Na2Ni2TeO6 (C2/m)

The starting structure is that of Na2Cu2TeO6 (C2/m), with Cu replaced by Ni.

VASP relaxed the atoms and the lattice in PBE+U, with PBE PAW potentials (O, Na_pv, Ni_pv, Te), a 520 eV cutoff, Gaussian smearing of 0.05 eV, U = 6.2 eV on Ni d and 5×5×4 k-points along the computed cell's own vectors. r2SCAN was run once at that geometry, with no U, from the same starting spins. The spins are collinear and spin–orbit coupling is left out, so no moment has an orbital part. An atom's moment is the part within a sphere round it, so the atoms' moments needn't add up to the cell's. In a test, such moments on V to Ni lay typically 0.2 to 0.4 μB from measured ordered moments. In a test, a search of spin orders like the one below ended with antiparallel spins for three in four known antiferromagnets, and with parallel ones for seven in eight ferromagnets.

Computing times, on virtual CPUs of a shared Intel Xeon server
Method | k-points | Work | Runs | Total CPU time
PBE+U (VASP) | 5×5×4 | 1 cell of 11 atoms, relaxed | 12 | 1.9 h
r2SCAN (VASP) | 5×5×4 | 1 cell of 11 atoms, fixed geometry | 1 | 11 min
A total includes any relaxation, mostly from another method's geometry, and further runs for band edges, spin states, other properties or references, whose cells and meshes can differ.

The PBE+U formation energy is against the pure elements, each relaxed by the same method but with no U on Ni. It includes the fitted corrections of Wang et al. (2021) that the Materials Project uses: −0.687 eV for each O and −2.541 eV for each Ni. In a test on known compounds, such values lay typically 0.05 eV per atom from measured enthalpies, and over 0.18 in one case of ten. It doesn't show whether the crystal is stable against other compounds.

The crystal is monoclinic (C2/m). Its 11-atom cell in JSON:
{"lattice_angstrom": [[2.6641, -4.537, 0.0961], [2.6641, 4.537, 0.0961], [-2.1333, 0.0, 5.4391]], "species": ["O", "O", "O", "O", "O", "O", "Na", "Na", "Ni", "Ni", "Te"], "fractional": [[0.7626, 0.7626, 0.6947], [0.0641, 0.3815, 0.6954], [0.2374, 0.2374, 0.3053], [0.3815, 0.0641, 0.6954], [0.9359, 0.6185, 0.3046], [0.6185, 0.9359, 0.3046], [0.8228, 0.1772, 0.0], [0.1772, 0.8228, 0.0], [0.335, 0.665, 0.5], [0.665, 0.335, 0.5], [0.0, 0.0, 0.5]]}

Spin moments in μB, in the same order of atoms:
PBE+U: 0.00 0.00 0.00 0.00 0.00 0.00 0.00 0.00 1.77 −1.77 0.00
r2SCAN: 0.00 0.00 0.00 0.00 0.00 0.00 0.00 0.00 1.66 −1.66 0.00

Property | Method and value
Net spin moment of the 11-atom cell | PBE+U gives 0.00 μB, r2SCAN gives 0.00 μB
Formation energy | PBE+U gives −1.670 eV/atom
Volume | PBE+U gives 12.12 Å³ per atom

In PBE+U the state given has antiparallel spins that cancel, and a gap at the computed k-points. Its spins started with sizes of 3 μB on Ni. The crystal was first relaxed from a start with parallel spins, and two other patterns of signs were then tried at that geometry. The lower lay 1 meV per atom of Ni below the first state, so it was relaxed in its turn and is the one given. The first had parallel spins, with a net moment of 4.00 μB for this cell. So small a difference leaves the true order open. The relaxation kept the symmetry of the atoms and their starting spins. Any distortions of under 0.02 Å were then averaged out.